Relaxed structures: TiPt3

In TiPt3, one Pt atom in 24 was replaced by Li, As or Bi. All runs used one cell of 32 atoms, in which the atoms and the lattice relaxed.

TiPt3 (Pm-3m), relaxed in MS-PBEl (VASP):
{"group": "Pm-3m", "cell": {"a": 3.9}, "sites": [["Pt", "3c", 0, 0.5, 0.5], ["Ti", "1a", 0, 0, 0]]}

Li substituting for Pt in TiPt3 (Pm-3m), 1 in 24, relaxed in r2SCAN (our DFT code):
{"group": "P4/mmm", "cell": {"a": 7.848, "c": 7.783}, "sites": [["Li", "1a", 0, 0, 0], ["Pt", "1b", 0, 0, 0.5], ["Pt", "1c", 0.5, 0.5, 0], ["Pt", "1d", 0.5, 0.5, 0.5], ["Pt", "2e", 0, 0.5, 0.5], ["Pt", "2f", 0, 0.5, 0], ["Pt", "8s", 0, 0.2476, 0.2433], ["Pt", "8t", 0.2488, 0.5, 0.2511], ["Ti", "4j", 0.2522, 0.2522, 0], ["Ti", "4k", 0.2498, 0.2498, 0.5]]}

Li substituting for Pt in TiPt3 (Pm-3m), 1 in 24, relaxed in PBEsol (our DFT code):
{"group": "P4/mmm", "cell": {"a": 7.803, "c": 7.746}, "sites": [["Li", "1a", 0, 0, 0], ["Pt", "1b", 0, 0, 0.5], ["Pt", "1c", 0.5, 0.5, 0], ["Pt", "1d", 0.5, 0.5, 0.5], ["Pt", "2e", 0, 0.5, 0.5], ["Pt", "2f", 0, 0.5, 0], ["Pt", "8s", 0, 0.2478, 0.244], ["Pt", "8t", 0.2489, 0.5, 0.2509], ["Ti", "4j", 0.2519, 0.2519, 0], ["Ti", "4k", 0.2496, 0.2496, 0.5]]}

Li substituting for Pt in TiPt3 (Pm-3m), 1 in 24, relaxed in MS-PBEl (VASP):
{"group": "P4/mmm", "cell": {"a": 7.799, "c": 7.757}, "sites": [["Li", "1a", 0, 0, 0], ["Pt", "1b", 0, 0, 0.5], ["Pt", "1c", 0.5, 0.5, 0], ["Pt", "1d", 0.5, 0.5, 0.5], ["Pt", "2e", 0, 0.5, 0.5], ["Pt", "2f", 0, 0.5, 0], ["Pt", "8s", 0, 0.2482, 0.2448], ["Pt", "8t", 0.2489, 0.5, 0.2506], ["Ti", "4j", 0.2511, 0.2511, 0], ["Ti", "4k", 0.2498, 0.2498, 0.5]]}

Li substituting for Pt in TiPt3 (Pm-3m), 1 in 24, relaxed in r2SCAN+rVV10 (our DFT code):
{"group": "P4/mmm", "cell": {"a": 7.82, "c": 7.758}, "sites": [["Li", "1a", 0, 0, 0], ["Pt", "1b", 0, 0, 0.5], ["Pt", "1c", 0.5, 0.5, 0], ["Pt", "1d", 0.5, 0.5, 0.5], ["Pt", "2e", 0, 0.5, 0.5], ["Pt", "2f", 0, 0.5, 0], ["Pt", "8s", 0, 0.2476, 0.2433], ["Pt", "8t", 0.2488, 0.5, 0.251], ["Ti", "4j", 0.252, 0.252, 0], ["Ti", "4k", 0.2497, 0.2497, 0.5]]}

Li substituting for Pt in TiPt3 (Pm-3m), 1 in 24, relaxed in HSE06 (our DFT code):
{"group": "P4/mmm", "cell": {"a": 7.828, "c": 7.752}, "sites": [["Li", "1a", 0, 0, 0], ["Pt", "1b", 0, 0, 0.5], ["Pt", "1c", 0.5, 0.5, 0], ["Pt", "1d", 0.5, 0.5, 0.5], ["Pt", "2e", 0, 0.5, 0.5], ["Pt", "2f", 0, 0.5, 0], ["Pt", "8s", 0, 0.2478, 0.2431], ["Pt", "8t", 0.2488, 0.5, 0.251], ["Ti", "4j", 0.2527, 0.2527, 0], ["Ti", "4k", 0.25, 0.25, 0.5]]}

As substituting for Pt in TiPt3 (Pm-3m), 1 in 24, relaxed in r2SCAN (our DFT code):
{"group": "P4/mmm", "cell": {"a": 7.835, "c": 7.9}, "sites": [["As", "1a", 0, 0, 0], ["Pt", "1b", 0, 0, 0.5], ["Pt", "1c", 0.5, 0.5, 0], ["Pt", "1d", 0.5, 0.5, 0.5], ["Pt", "2e", 0, 0.5, 0.5], ["Pt", "2f", 0, 0.5, 0], ["Pt", "8s", 0, 0.2514, 0.252], ["Pt", "8t", 0.2498, 0.5, 0.2497], ["Ti", "4j", 0.2531, 0.2531, 0], ["Ti", "4k", 0.2501, 0.2501, 0.5]]}

As substituting for Pt in TiPt3 (Pm-3m), 1 in 24, relaxed in PBEsol (our DFT code):
{"group": "P4/mmm", "cell": {"a": 7.79, "c": 7.859}, "sites": [["As", "1a", 0, 0, 0], ["Pt", "1b", 0, 0, 0.5], ["Pt", "1c", 0.5, 0.5, 0], ["Pt", "1d", 0.5, 0.5, 0.5], ["Pt", "2e", 0, 0.5, 0.5], ["Pt", "2f", 0, 0.5, 0], ["Pt", "8s", 0, 0.2516, 0.2519], ["Pt", "8t", 0.2498, 0.5, 0.2498], ["Ti", "4j", 0.2526, 0.2526, 0], ["Ti", "4k", 0.2499, 0.2499, 0.5]]}

As substituting for Pt in TiPt3 (Pm-3m), 1 in 24, relaxed in MS-PBEl (VASP):
{"group": "P4/mmm", "cell": {"a": 7.79, "c": 7.863}, "sites": [["As", "1a", 0, 0, 0], ["Pt", "1b", 0, 0, 0.5], ["Pt", "1c", 0.5, 0.5, 0], ["Pt", "1d", 0.5, 0.5, 0.5], ["Pt", "2e", 0, 0.5, 0.5], ["Pt", "2f", 0, 0.5, 0], ["Pt", "8s", 0, 0.2516, 0.2516], ["Pt", "8t", 0.2497, 0.5, 0.2499], ["Ti", "4j", 0.2524, 0.2524, 0], ["Ti", "4k", 0.25, 0.25, 0.5]]}

As substituting for Pt in TiPt3 (Pm-3m), 1 in 24, relaxed in r2SCAN+rVV10 (our DFT code):
{"group": "P4/mmm", "cell": {"a": 7.808, "c": 7.874}, "sites": [["As", "1a", 0, 0, 0], ["Pt", "1b", 0, 0, 0.5], ["Pt", "1c", 0.5, 0.5, 0], ["Pt", "1d", 0.5, 0.5, 0.5], ["Pt", "2e", 0, 0.5, 0.5], ["Pt", "2f", 0, 0.5, 0], ["Pt", "8s", 0, 0.2514, 0.2518], ["Pt", "8t", 0.2499, 0.5, 0.2498], ["Ti", "4j", 0.2528, 0.2528, 0], ["Ti", "4k", 0.2501, 0.2501, 0.5]]}

As substituting for Pt in TiPt3 (Pm-3m), 1 in 24, relaxed in HSE06 (our DFT code):
{"group": "P4/mmm", "cell": {"a": 7.819, "c": 7.864}, "sites": [["As", "1a", 0, 0, 0], ["Pt", "1b", 0, 0, 0.5], ["Pt", "1c", 0.5, 0.5, 0], ["Pt", "1d", 0.5, 0.5, 0.5], ["Pt", "2e", 0, 0.5, 0.5], ["Pt", "2f", 0, 0.5, 0], ["Pt", "8s", 0, 0.2509, 0.2512], ["Pt", "8t", 0.2497, 0.5, 0.2498], ["Ti", "4j", 0.2547, 0.2547, 0], ["Ti", "4k", 0.2498, 0.2498, 0.5]]}

Bi substituting for Pt in TiPt3 (Pm-3m), 1 in 24, relaxed in r2SCAN (our DFT code):
{"group": "P4/mmm", "cell": {"a": 7.898, "c": 7.912}, "sites": [["Bi", "1a", 0, 0, 0], ["Pt", "1b", 0, 0, 0.5], ["Pt", "1c", 0.5, 0.5, 0], ["Pt", "1d", 0.5, 0.5, 0.5], ["Pt", "2e", 0, 0.5, 0.5], ["Pt", "2f", 0, 0.5, 0], ["Pt", "8s", 0, 0.2555, 0.2567], ["Pt", "8t", 0.2503, 0.5, 0.2503], ["Ti", "4j", 0.2622, 0.2622, 0], ["Ti", "4k", 0.249, 0.249, 0.5]]}

Bi substituting for Pt in TiPt3 (Pm-3m), 1 in 24, relaxed in PBEsol (our DFT code):
{"group": "P4/mmm", "cell": {"a": 7.849, "c": 7.875}, "sites": [["Bi", "1a", 0, 0, 0], ["Pt", "1b", 0, 0, 0.5], ["Pt", "1c", 0.5, 0.5, 0], ["Pt", "1d", 0.5, 0.5, 0.5], ["Pt", "2e", 0, 0.5, 0.5], ["Pt", "2f", 0, 0.5, 0], ["Pt", "8s", 0, 0.2557, 0.2567], ["Pt", "8t", 0.2504, 0.5, 0.2502], ["Ti", "4j", 0.2613, 0.2613, 0], ["Ti", "4k", 0.2492, 0.2492, 0.5]]}

Bi substituting for Pt in TiPt3 (Pm-3m), 1 in 24, relaxed in MS-PBEl (VASP):
{"group": "P4/mmm", "cell": {"a": 7.85, "c": 7.879}, "sites": [["Bi", "1a", 0, 0, 0], ["Pt", "1b", 0, 0, 0.5], ["Pt", "1c", 0.5, 0.5, 0], ["Pt", "1d", 0.5, 0.5, 0.5], ["Pt", "2e", 0, 0.5, 0.5], ["Pt", "2f", 0, 0.5, 0], ["Pt", "8s", 0, 0.256, 0.2564], ["Pt", "8t", 0.2503, 0.5, 0.2505], ["Ti", "4j", 0.2609, 0.2609, 0], ["Ti", "4k", 0.2493, 0.2493, 0.5]]}

Bi substituting for Pt in TiPt3 (Pm-3m), 1 in 24, relaxed in r2SCAN+rVV10 (our DFT code):
{"group": "P4/mmm", "cell": {"a": 7.869, "c": 7.885}, "sites": [["Bi", "1a", 0, 0, 0], ["Pt", "1b", 0, 0, 0.5], ["Pt", "1c", 0.5, 0.5, 0], ["Pt", "1d", 0.5, 0.5, 0.5], ["Pt", "2e", 0, 0.5, 0.5], ["Pt", "2f", 0, 0.5, 0], ["Pt", "8s", 0, 0.2554, 0.2563], ["Pt", "8t", 0.2503, 0.5, 0.2504], ["Ti", "4j", 0.2618, 0.2618, 0], ["Ti", "4k", 0.2492, 0.2492, 0.5]]}

Bi substituting for Pt in TiPt3 (Pm-3m), 1 in 24, relaxed in HSE06 (our DFT code):
{"group": "P4/mmm", "cell": {"a": 7.873, "c": 7.89}, "sites": [["Bi", "1a", 0, 0, 0], ["Pt", "1b", 0, 0, 0.5], ["Pt", "1c", 0.5, 0.5, 0], ["Pt", "1d", 0.5, 0.5, 0.5], ["Pt", "2e", 0, 0.5, 0.5], ["Pt", "2f", 0, 0.5, 0], ["Pt", "8s", 0, 0.2549, 0.2566], ["Pt", "8t", 0.2502, 0.5, 0.2502], ["Ti", "4j", 0.263, 0.263, 0], ["Ti", "4k", 0.2487, 0.2487, 0.5]]}
